Magnetic moments of FeSO4 (Pnma)

The starting structure is Materials Project mp-19254.

VASP relaxed the atoms and the lattice in PBE+U, with PBE PAW potentials (O, S, Fe_pv), a 520 eV cutoff, Gaussian smearing of 0.05 eV, U = 5.3 eV on Fe d and 3×3×5 k-points along the computed cell's own vectors. r2SCAN was run once at that geometry, with no U, from the same starting spins. The spins are collinear and spin–orbit coupling is left out, so no moment has an orbital part. An atom's moment is the part within a sphere round it, so the atoms' moments needn't add up to the cell's. In a test, such moments on V to Ni lay typically 0.2 to 0.4 μB from measured ordered moments. In a test, a search of spin orders like the one below ended with antiparallel spins for three in four known antiferromagnets, and with parallel ones for seven in eight ferromagnets.

Computing times, on virtual CPUs of a shared server
Method | k-points | Work | Runs | Total CPU time
PBE+U (VASP) | 3×3×5 | 1 cell of 24 atoms, relaxed | 5 | 7.7 h
r2SCAN (VASP) | 3×3×5 | 1 cell of 24 atoms, fixed geometry | 1 | 37 min
A total includes any relaxation, mostly from another method's geometry, and further runs for band edges, spin states, other properties or references, whose cells and meshes can differ.

The PBE+U formation energy is against the pure elements, each relaxed by the same method but with no U on Fe. It includes the fitted corrections of Wang et al. (2021) that the Materials Project uses: −0.687 eV for each O and −2.256 eV for each Fe. In a test on known compounds, such values lay typically 0.05 eV per atom from measured enthalpies, and over 0.18 in one case of ten. It doesn't show whether the crystal is stable against other compounds.

The crystal is orthorhombic (Pnma). Its 24-atom cell in extended XYZ format, in Å:
24
Lattice="8.8219 0 0 0 6.912 0 0 0 4.8848" pbc="T T T"
O 7.765 5.184 1.158
O 5.468 1.728 3.6
O 1.057 1.728 3.727
O 3.354 5.184 1.284
O 5.752 5.184 2.592
O 7.481 1.728 0.15
O 3.07 1.728 2.292
O 1.341 5.184 4.735
O 3.305 6.415 4.083
O 1.106 0.497 1.641
O 5.517 2.959 0.802
O 7.716 3.953 3.244
O 5.517 0.497 0.802
O 7.716 6.415 3.244
O 3.305 3.953 4.083
O 1.106 2.959 1.641
S 7.262 5.184 2.566
S 5.97 1.728 0.124
S 1.559 1.728 2.319
S 2.852 5.184 4.761
Fe 4.411 3.456 2.442
Fe 0 3.456 0
Fe 4.411 0 2.442
Fe 0 0 0

Spin moments in μB, in the same order of atoms:
PBE+U: −0.02 0.02 −0.02 0.02 0.02 −0.02 0.02 −0.02 0.02 −0.02 0.02 −0.02 0.02 −0.02 0.02 −0.02 −0.01 0.01 −0.01 0.01 3.77 −3.77 3.77 −3.77
r2SCAN: −0.04 0.04 −0.04 0.04 0.04 −0.04 0.04 −0.04 0.03 −0.03 0.03 −0.03 0.03 −0.03 0.03 −0.03 −0.01 0.01 −0.01 0.01 3.68 −3.68 3.68 −3.68

Net spin moment of the 24-atom cell: PBE+U gives 0.00 μB, r2SCAN gives 0.00 μB
Formation energy: PBE+U gives −1.862 eV/atom
Volume: PBE+U gives 12.41 Å³ per atom

In PBE+U the state given has antiparallel spins that cancel, and a gap at the computed k-points. Its spins started with sizes of 5 μB on Fe. The crystal was first relaxed from a start with parallel spins, and two other patterns of signs were then tried at that geometry. The lower lay 2 meV per atom of Fe below the first state, so it was relaxed in its turn and is the one given. The first had parallel spins, with a net moment of 16.00 μB for this cell. So small a difference leaves the true order open. The relaxation kept the symmetry of the atoms and their starting spins. Any distortions of under 0.02 Å were then averaged out.

The measured lattice constant a is 8.7042 Å at 293 K (Weil, 2007), while PBE+U gives 8.822 Å. The measured lattice constant b is 6.8013 Å at 293 K (Weil, 2007), while PBE+U gives 6.912 Å. The measured lattice constant c is 4.7868 Å at 293 K (Weil, 2007), while PBE+U gives 4.885 Å.